Relaxed structures: CaScPt2Ga2

Films of CaScPt2Ga2 with (11-20) faces were cut to different thicknesses. Each has the bulk's composition, and bare surfaces. The in-plane lattice was held at the bulk's, and all atoms relaxed.

The (11-20) surface of CaScPt2Ga2 (P-3m1), 4.4 Å film, relaxed in r2SCAN:
12
Lattice="7.0099 0 0 0 7.572 0 0 0 15.1862" pbc="T T F"
Ga 4.775 1.123 6.151
Ga 2.235 6.449 6.151
Sc 3.505 3.786 6.624
Pt 2.157 1.367 6.8
Pt 4.853 6.205 6.8
Ca 0 3.786 6.894
Ca 0 0 8.292
Pt 4.853 2.419 8.387
Pt 2.157 5.153 8.387
Sc 3.505 0 8.562
Ga 2.235 2.663 9.036
Ga 4.775 4.909 9.036

The (11-20) surface of CaScPt2Ga2 (P-3m1), 4.4 Å film, relaxed in PBEsol:
12
Lattice="6.848 0 0 0 7.5625 0 0 0 15.1862" pbc="T T F"
Ga 4.694 1.123 6.153
Ga 2.154 6.439 6.153
Sc 3.424 3.781 6.648
Pt 2.099 1.367 6.781
Pt 4.749 6.195 6.781
Ca 0 3.781 6.866
Ca 0 0 8.321
Pt 4.749 2.414 8.405
Pt 2.099 5.148 8.405
Sc 3.424 0 8.538
Ga 2.154 2.658 9.033
Ga 4.694 4.904 9.033

The (11-20) surface of CaScPt2Ga2 (P-3m1), 6.6 Å film, relaxed in r2SCAN:
18
Lattice="7.0099 0 0 0 7.572 0 0 0 17.3725" pbc="T T F"
Ca 0 3.786 6.252
Ga 4.809 1.255 6.441
Ga 2.201 6.317 6.441
Pt 2.226 1.301 6.718
Pt 4.784 6.271 6.718
Sc 3.505 3.786 7.075
Ca 0 0 8.686
Sc 3.505 0 8.686
Ga 1.293 2.538 8.686
Pt 5.346 2.533 8.686
Pt 1.664 5.039 8.686
Ga 5.717 5.034 8.686
Sc 3.505 3.786 10.297
Pt 2.226 1.301 10.655
Pt 4.784 6.271 10.655
Ga 4.809 1.255 10.931
Ga 2.201 6.317 10.931
Ca 0 3.786 11.12

The (11-20) surface of CaScPt2Ga2 (P-3m1), 6.6 Å film, relaxed in PBEsol:
18
Lattice="6.848 0 0 0 7.5625 0 0 0 17.3725" pbc="T T F"
Ca 0 3.781 6.193
Ga 4.695 1.226 6.433
Ga 2.153 6.336 6.433
Pt 2.123 1.323 6.732
Pt 4.725 6.24 6.732
Sc 3.424 3.781 7.089
Ca 0 0 8.686
Sc 3.424 0 8.686
Pt 5.233 2.493 8.686
Ga 1.198 2.576 8.686
Ga 5.65 4.986 8.686
Pt 1.615 5.07 8.686
Sc 3.424 3.781 10.283
Pt 2.123 1.323 10.641
Pt 4.725 6.24 10.641
Ga 4.695 1.226 10.94
Ga 2.153 6.336 10.94
Ca 0 3.781 11.179

The (11-20) surface of CaScPt2Ga2 (P-3m1), 8.7 Å film, relaxed in r2SCAN:
24
Lattice="7.0099 0 0 0 7.572 0 0 0 19.5587" pbc="T T F"
Ga 4.831 1.266 6.375
Ga 2.179 6.306 6.375
Pt 2.296 1.209 6.698
Ca 0 3.786 6.667
Sc 3.505 3.786 6.717
Pt 4.714 6.363 6.698
Ca 0 0 8.553
Pt 4.995 2.51 8.635
Pt 2.015 5.062 8.635
Ga 1.91 2.524 8.744
Ga 5.1 5.048 8.744
Sc 3.505 0 8.785
Ga 5.1 1.262 10.815
Sc 3.505 3.786 10.773
Ga 1.91 6.31 10.815
Pt 2.015 1.276 10.923
Pt 4.995 6.296 10.923
Ca 0 3.786 11.005
Sc 3.505 0 12.842
Ca 0 0 12.891
Pt 4.714 2.577 12.861
Pt 2.296 4.995 12.861
Ga 2.179 2.52 13.184
Ga 4.831 5.052 13.184

The (11-20) surface of CaScPt2Ga2 (P-3m1), 8.7 Å film, relaxed in PBEsol:
24
Lattice="6.848 0 0 0 7.5625 0 0 0 19.5587" pbc="T T F"
Ga 4.751 1.254 6.367
Ga 2.097 6.308 6.367
Pt 2.213 1.218 6.688
Ca 0 3.781 6.671
Sc 3.424 3.781 6.693
Pt 4.635 6.345 6.688
Ca 0 0 8.573
Pt 4.861 2.503 8.635
Pt 1.987 5.06 8.635
Ga 1.888 2.53 8.749
Ga 4.96 5.033 8.749
Sc 3.424 0 8.751
Ga 4.96 1.251 10.809
Sc 3.424 3.781 10.807
Ga 1.888 6.311 10.809
Pt 1.987 1.279 10.924
Pt 4.861 6.284 10.924
Ca 0 3.781 10.985
Ca 0 0 12.887
Sc 3.424 0 12.866
Pt 4.635 2.563 12.87
Pt 2.213 4.999 12.87
Ga 2.097 2.527 13.192
Ga 4.751 5.036 13.192
